Relaxed structures: Sc2Zr2O7

Films of Sc2Zr2O7 with (110) faces were cut to different thicknesses. Each has the bulk's composition, and bare surfaces. Indices refer to the conventional cell of the ordered crystal (C2/m). The in-plane lattice was held at the bulk's, and all atoms relaxed.

The (110) surface of Sc2Zr2O7 (C2/m), 5.3 Å film, relaxed in HSE06 (VASP):
11
Lattice="5.4813 -0.0072 0 -0.6132 5.5674 0 0 0 17.6909" pbc="T T F"
O 1.359 0.887 6.696
O 3.842 3.696 6.687
Zr 2.459 2.42 7.332
Sc -0.228 4.886 7.436
O 1.16 3.621 8.239
O 3.345 1.619 8.845
O -0.566 5.192 9.452
Sc 0.822 3.926 10.255
Zr 4.23 0.818 10.359
O -0.151 2.358 10.995
O 2.234 5.11 11.004

The (110) surface of Sc2Zr2O7 (C2/m), 5.3 Å film, relaxed in PBEsol (Quantum ESPRESSO):
11
Lattice="5.4557 0 0 -0.6032 5.5214 0 0 0 17.6909" pbc="T T F"
O 1.354 0.871 6.685
O 3.838 3.674 6.677
Zr 2.451 2.404 7.325
Sc -0.227 4.851 7.444
O 1.156 3.596 8.239
O 3.331 1.61 8.845
O -0.553 5.146 9.452
Sc 0.83 3.891 10.247
Zr 4.211 0.817 10.366
O -0.148 2.349 11.006
O 2.221 5.068 11.013

The (110) surface of Sc2Zr2O7 (C2/m), 5.3 Å film, relaxed in r2SCAN (VASP):
11
Lattice="5.4839 -0.0009 0 -0.6072 5.5586 0 0 0 17.6909" pbc="T T F"
O 1.357 0.886 6.677
O 3.85 3.699 6.667
Zr 2.464 2.419 7.319
Sc -0.23 4.885 7.433
O 1.165 3.618 8.234
O 3.348 1.621 8.845
O -0.56 5.183 9.457
Sc 0.835 3.915 10.258
Zr 4.232 0.822 10.372
O -0.145 2.356 11.014
O 2.238 5.101 11.024

The (110) surface of Sc2Zr2O7 (C2/m), 10.6 Å film, relaxed in HSE06 (VASP):
22
Lattice="5.4813 -0.0072 0 -0.6132 5.5674 0 0 0 22.9723" pbc="T T F"
O 0.912 1.079 6.606
O 3.343 3.73 6.754
Sc 4.754 5.057 7.283
Zr 1.938 2.532 7.452
O 0.633 3.859 8.202
O 2.626 1.656 9.065
O 5.015 0.064 9.175
Sc 0.245 4.429 10.14
Zr 3.824 1.085 10.495
O 4.716 2.884 10.885
O 1.98 4.986 11.149
O 4.7 5.442 11.823
O 2.577 1.977 12.087
Zr 3.469 3.776 12.477
Sc 1.567 0.439 12.833
O 2.278 4.797 13.798
O 4.667 3.205 13.908
O 1.178 1.009 14.77
Zr -0.127 2.336 15.521
Sc 1.926 5.371 15.689
O 3.95 1.131 16.219
O 0.899 3.789 16.366

The (110) surface of Sc2Zr2O7 (C2/m), 10.6 Å film, relaxed in PBEsol (Quantum ESPRESSO):
22
Lattice="5.4557 0 0 -0.6032 5.5214 0 0 0 22.9723" pbc="T T F"
O 0.889 1.041 6.596
O 3.329 3.658 6.769
Sc 4.719 4.997 7.289
Zr 1.908 2.481 7.468
O 0.623 3.826 8.211
O 2.551 1.597 9.097
O 4.974 0.071 9.163
Sc 0.25 4.412 10.134
Zr 3.8 1.075 10.507
O 4.689 2.88 10.861
O 1.975 4.926 11.168
O 4.687 5.426 11.804
O 2.576 1.951 12.111
Zr 3.466 3.756 12.465
Sc 1.56 0.419 12.838
O 2.291 4.76 13.81
O 4.714 3.233 13.876
O 1.186 1.005 14.761
Zr -0.099 2.35 15.505
Sc 1.943 5.355 15.684
O 3.936 1.173 16.203
O 0.921 3.789 16.376

The (110) surface of Sc2Zr2O7 (C2/m), 10.6 Å film, relaxed in r2SCAN (VASP):
22
Lattice="5.4839 -0.0009 0 -0.6072 5.5586 0 0 0 22.9723" pbc="T T F"
O 0.899 1.055 6.563
O 3.346 3.684 6.738
Sc 4.744 5.036 7.255
Zr 1.923 2.498 7.44
O 0.631 3.849 8.183
O 5.003 0.076 9.148
O 2.567 1.614 9.079
Sc 0.256 4.437 10.122
Zr 3.821 1.084 10.494
O 4.712 2.895 10.857
O 1.989 4.962 11.162
O 4.705 5.458 11.811
O 2.59 1.967 12.115
Zr 3.481 3.778 12.478
Sc 1.562 0.426 12.85
O 2.299 4.786 13.824
O 4.735 3.249 13.893
O 1.187 1.013 14.789
Zr -0.105 2.365 15.532
Sc 1.951 5.385 15.717
O 3.956 1.178 16.234
O 0.919 3.808 16.409

The (110) surface of Sc2Zr2O7 (C2/m), 15.8 Å film, relaxed in HSE06 (VASP):
33
Lattice="5.4813 -0.0072 0 -0.6132 5.5674 0 0 0 28.2537" pbc="T T F"
O 0.555 1.282 6.594
O 2.959 3.997 6.69
Sc 4.39 5.272 7.276
Zr 1.583 2.766 7.39
O 0.24 4.024 8.191
O 2.367 1.931 8.969
O 4.647 0.225 9.186
Sc -0.17 4.532 10.142
Zr 3.422 1.265 10.461
O 4.38 2.994 11.008
O 1.531 5.227 11.069
O 4.233 5.559 11.833
O 2.09 2.257 11.94
Zr 3.019 3.951 12.538
Sc 1.081 0.734 12.693
O 1.754 5.077 13.707
O 3.948 3.242 14.127
O 0.662 1.413 14.547
Sc 1.947 0.189 15.561
Zr 4.878 2.532 15.715
O 0.325 4.234 16.314
O 3.663 0.925 16.42
O 0.884 1.264 17.185
O 3.517 3.489 17.246
Zr 4.475 5.218 17.793
Sc 2.586 1.959 18.112
O 3.863 0.691 19.067
O 0.048 4.56 19.285
O 2.175 2.467 20.063
Zr 0.833 3.724 20.863
Sc 3.507 1.211 20.978
O 4.938 2.486 21.564
O 1.861 5.209 21.66

The (110) surface of Sc2Zr2O7 (C2/m), 15.8 Å film, relaxed in PBEsol (Quantum ESPRESSO):
33
Lattice="5.4557 0 0 -0.6032 5.5214 0 0 0 28.2537" pbc="T T F"
O 0.559 1.251 6.59
O 2.966 3.953 6.695
Sc 4.383 5.222 7.291
Zr 1.585 2.729 7.398
O 0.249 3.983 8.209
O 2.356 1.892 8.98
O 4.637 0.222 9.19
Sc -0.15 4.489 10.15
Zr 3.417 1.247 10.478
O 4.38 2.971 11.022
O 1.543 5.16 11.089
O 4.832 0.004 11.827
O 2.074 2.236 11.932
Zr 3.011 3.924 12.53
Sc 1.08 0.722 12.696
O 1.756 5.041 13.718
O 3.934 3.221 14.127
O 0.657 1.4 14.535
Sc 1.936 0.198 15.558
Zr 4.857 2.517 15.723
O 0.339 4.205 16.321
O 3.64 0.916 16.427
O 0.869 1.281 17.165
O 3.489 3.47 17.232
Zr 4.451 5.194 17.776
Sc 2.563 1.952 18.104
O 3.834 0.698 19.063
O 0.057 4.55 19.274
O 2.164 2.458 20.045
Zr 0.828 3.712 20.855
Sc 3.486 1.219 20.962
O 4.902 2.488 21.559
O 1.854 5.19 21.663

The (110) surface of Sc2Zr2O7 (C2/m), 15.8 Å film, relaxed in r2SCAN (VASP):
33
Lattice="5.4839 -0.0009 0 -0.6072 5.5586 0 0 0 28.2537" pbc="T T F"
O 0.564 1.258 6.541
O 2.977 3.975 6.647
Sc 4.404 5.254 7.241
Zr 1.595 2.742 7.352
O 0.253 4.001 8.162
O 2.366 1.906 8.944
O 4.664 0.225 9.157
Sc -0.144 4.514 10.118
Zr 3.437 1.257 10.444
O 4.404 2.985 10.995
O 1.554 5.203 11.061
O 4.853 -0.001 11.815
O 2.09 2.255 11.918
Zr 3.027 3.949 12.525
Sc 1.08 0.736 12.686
O 1.76 5.068 13.71
O 3.954 3.242 14.127
O 0.664 1.416 14.544
Sc 1.951 0.19 15.568
Zr 4.881 2.534 15.729
O 0.334 4.229 16.336
O 3.662 0.926 16.439
O 0.87 1.281 17.192
O 3.504 3.498 17.258
Zr 4.471 5.226 17.809
Sc 2.568 1.97 18.136
O 3.851 0.7 19.096
O 0.058 4.578 19.31
O 2.171 2.483 20.091
Zr 0.829 3.742 20.902
Sc 3.504 1.229 21.013
O 4.931 2.508 21.607
O 1.86 5.225 21.713
